Relaxed structures: NiGa

In NiGa, every Ga atom was replaced by Al, Si, Zn or Ge. Each began in the structure of NiGa, and the atoms and the lattice relaxed within its symmetry.

NiSi (Pm-3m), held on the lattice of NiGa, spin-polarized, relaxed in PBE (VASP):
{"group": "Pm-3m", "cell": {"a": 2.92}, "sites": [["Ni", "1b", 0.5, 0.5, 0.5], ["Si", "1a", 0, 0, 0]]}
